Relaxed structures: In3Ga2P5

Films of In3Ga2P5 were cut with (010) or (100) faces. Each has the bulk's composition, and bare surfaces. Indices refer to the conventional cell of the ordered crystal (Imm2). On the cubic axes of the simpler crystal in which Ga and In aren't told apart, (010) is of the type {110} and (100) is of the type {110}. The in-plane lattice was held at the bulk's, and all atoms relaxed.

In3Ga2P5 (Imm2), relaxed in HSE06:
{"group": "Imm2", "cell": {"a": 4.04, "b": 20.214, "c": 5.744}, "sites": [["Ga", "4d", 0, 0.0975, 0.0005], ["In", "2b", 0, 0.5, 0.0009], ["In", "4d", 0, 0.3009, 0], ["P", "2a", 0, 0, 0.2326], ["P", "4d", 0, 0.194, 0.2351], ["P", "4d", 0, 0.4002, 0.2726]]}

In3Ga2P5 (Imm2), relaxed in r2SCAN+D3(BJ)-ATM:
{"group": "Imm2", "cell": {"a": 4.021, "b": 20.131, "c": 5.725}, "sites": [["Ga", "4d", 0, 0.0973, 0.9996], ["In", "2b", 0, 0.5, 0.9991], ["In", "4d", 0, 0.3008, 0.9997], ["P", "2a", 0, 0, 0.7684], ["P", "4d", 0, 0.1936, 0.7656], ["P", "4d", 0, 0.4002, 0.7264]]}

The (010) surface of In3Ga2P5 (Imm2), 10.1 Å film, relaxed in HSE06:
10
Lattice="5.744 0 0 0 4.0398 0 0 0 21.0187" pbc="T T F"
P 1.605 2.02 6.372
In 0.27 0 6.923
P 4.057 0 8.489
Ga 2.733 2.02 8.465
In 5.628 0 10.509
P 1.454 2.02 10.509
P 4.057 0 12.53
Ga 2.733 2.02 12.554
In 0.27 0 14.096
P 1.605 2.02 14.647

The (010) surface of In3Ga2P5 (Imm2), 10.1 Å film, relaxed in PBEsol:
10
Lattice="5.7184 0 0 0 4.0229 0 0 0 21.0187" pbc="T T F"
P 1.614 2.011 6.38
In 0.278 0 6.961
P 4.026 0 8.499
Ga 2.713 2.011 8.477
In 5.598 0 10.509
P 1.446 2.011 10.509
P 4.026 0 12.52
Ga 2.713 2.011 12.542
In 0.278 0 14.057
P 1.614 2.011 14.639

The (010) surface of In3Ga2P5 (Imm2), 10.1 Å film, relaxed in r2SCAN:
10
Lattice="5.7453 0 0 0 4.0367 0 0 0 21.0187" pbc="T T F"
P 1.614 2.018 6.376
In 0.27 0 6.927
P 4.051 0 8.489
Ga 2.732 2.018 8.468
In 5.627 0 10.509
P 1.457 2.018 10.509
P 4.051 0 12.53
Ga 2.732 2.018 12.55
In 0.27 0 14.092
P 1.614 2.018 14.643

The (010) surface of In3Ga2P5 (Imm2), 10.1 Å film, relaxed in r2SCAN+D3(BJ)-ATM:
10
Lattice="5.7253 0 0 0 4.0215 0 0 0 21.0187" pbc="T T F"
P 1.614 2.011 6.38
In 0.267 0 6.933
P 4.036 0 8.496
Ga 2.721 2.011 8.474
In 5.606 0 10.509
P 1.452 2.011 10.509
P 4.036 0 12.523
Ga 2.721 2.011 12.545
In 0.267 0 14.085
P 1.614 2.011 14.639

The (100) surface of In3Ga2P5 (Imm2), 8.0 Å film, relaxed in HSE06:
40
Lattice="5.744 0 0 0 20.2137 0 0 0 19.0346" pbc="T T F"
P 1.517 6.288 6.244
P 1.517 13.926 6.244
P 1.289 2.067 6.252
P 1.289 18.147 6.252
P 1.559 10.107 6.368
In 2.591 0 6.831
In 2.614 4.11 6.869
In 2.614 16.103 6.869
Ga 2.628 8.158 7.068
Ga 2.628 12.055 7.068
Ga 0.12 1.99 8.311
Ga 0.12 18.224 8.311
P 4.532 0 8.431
In 0.144 6.094 8.393
In 0.144 14.12 8.393
P 4.511 3.943 8.506
In 0.124 10.107 8.485
P 4.511 16.271 8.506
P 4.313 8.086 8.682
P 4.313 12.127 8.682
P 1.441 2.02 10.353
P 1.441 18.193 10.353
In 2.996 0 10.55
P 1.639 6.164 10.529
P 1.639 14.049 10.529
In 3.016 4.013 10.641
P 1.66 10.107 10.603
In 3.016 16.201 10.641
Ga 2.992 8.117 10.724
Ga 2.992 12.096 10.724
Ga 5.5 1.949 11.966
Ga 5.5 18.265 11.966
In 5.486 5.997 12.166
In 5.463 10.107 12.204
In 5.486 14.217 12.166
P 4.431 0 12.666
P 4.389 3.819 12.79
P 4.161 8.04 12.782
P 4.161 12.173 12.782
P 4.389 16.394 12.79

The (100) surface of In3Ga2P5 (Imm2), 8.0 Å film, relaxed in PBEsol:
40
Lattice="5.7184 0 0 0 20.126 0 0 0 19.0346" pbc="T T F"
P 1.503 6.267 6.241
P 1.503 13.859 6.241
P 1.271 2.058 6.254
P 1.271 18.067 6.254
P 1.544 10.063 6.368
In 2.574 0 6.859
In 2.593 4.096 6.899
In 2.593 16.03 6.899
Ga 2.607 8.125 7.09
Ga 2.607 12.001 7.09
Ga 0.131 1.977 8.317
Ga 0.131 18.149 8.317
P 4.524 0 8.441
In 0.154 6.066 8.4
In 0.154 14.06 8.4
P 4.503 3.919 8.513
In 0.131 10.063 8.492
P 4.503 16.207 8.513
P 4.296 8.049 8.688
P 4.296 12.077 8.688
P 1.437 2.014 10.346
P 1.437 18.112 10.346
In 2.99 0 10.542
P 1.644 6.144 10.522
P 1.644 13.982 10.522
In 3.013 3.997 10.635
P 1.665 10.063 10.594
In 3.013 16.129 10.635
Ga 2.99 8.086 10.717
Ga 2.99 12.04 10.717
Ga 5.467 1.938 11.945
Ga 5.467 18.188 11.945
In 5.452 5.967 12.136
In 5.452 14.159 12.136
In 5.433 10.063 12.175
P 4.403 0 12.667
P 4.362 3.796 12.794
P 4.13 8.005 12.781
P 4.13 12.121 12.781
P 4.362 16.33 12.794

The (100) surface of In3Ga2P5 (Imm2), 8.0 Å film, relaxed in r2SCAN:
40
Lattice="5.7453 0 0 0 20.2033 0 0 0 19.0346" pbc="T T F"
P 1.52 6.294 6.242
P 1.52 13.909 6.242
P 1.279 2.067 6.257
P 1.279 18.136 6.257
P 1.565 10.102 6.37
In 2.591 0 6.83
In 2.613 4.111 6.869
In 2.613 16.092 6.869
Ga 2.627 8.157 7.07
Ga 2.627 12.046 7.07
Ga 0.122 1.985 8.316
Ga 0.122 18.218 8.316
P 4.539 0 8.429
In 0.147 6.091 8.394
In 0.147 14.113 8.394
P 4.517 3.934 8.503
In 0.125 10.102 8.487
P 4.517 16.269 8.503
P 4.309 8.081 8.679
P 4.309 12.122 8.679
P 1.436 2.02 10.356
P 1.436 18.183 10.356
In 2.997 0 10.548
P 1.645 6.168 10.531
P 1.645 14.036 10.531
In 3.02 4.011 10.64
P 1.666 10.102 10.605
In 3.02 16.192 10.64
Ga 2.995 8.116 10.719
Ga 2.995 12.087 10.719
Ga 5.5 1.945 11.965
Ga 5.5 18.259 11.965
In 5.486 5.991 12.165
In 5.463 10.102 12.205
In 5.486 14.213 12.165
P 4.438 0 12.665
P 4.392 3.807 12.793
P 4.152 8.035 12.777
P 4.152 12.169 12.777
P 4.392 16.396 12.793

The (100) surface of In3Ga2P5 (Imm2), 8.0 Å film, relaxed in r2SCAN+D3(BJ)-ATM:
40
Lattice="5.7253 0 0 0 20.1315 0 0 0 19.0346" pbc="T T F"
P 1.512 6.271 6.241
P 1.512 13.86 6.241
P 1.27 2.06 6.258
P 1.27 18.072 6.258
P 1.558 10.066 6.369
In 2.583 0 6.834
In 2.606 4.095 6.874
In 2.606 16.036 6.874
Ga 2.619 8.127 7.073
Ga 2.619 12.004 7.073
Ga 0.123 1.978 8.318
Ga 0.123 18.154 8.318
P 4.523 0 8.435
In 0.148 6.068 8.395
In 0.148 14.063 8.395
P 4.502 3.919 8.509
In 0.127 10.066 8.487
P 4.502 16.212 8.509
P 4.294 8.052 8.682
P 4.294 12.08 8.682
P 1.432 2.014 10.353
P 1.432 18.118 10.353
In 2.989 0 10.548
P 1.639 6.147 10.526
P 1.639 13.985 10.526
In 3.011 3.998 10.64
P 1.66 10.066 10.599
In 3.011 16.134 10.64
Ga 2.986 8.088 10.717
Ga 2.986 12.043 10.717
Ga 5.482 1.938 11.962
Ga 5.482 18.193 11.962
In 5.468 5.97 12.161
In 5.446 10.066 12.2
In 5.468 14.161 12.161
P 4.42 0 12.665
P 4.375 3.794 12.794
P 4.133 8.006 12.777
P 4.133 12.125 12.777
P 4.375 16.337 12.794
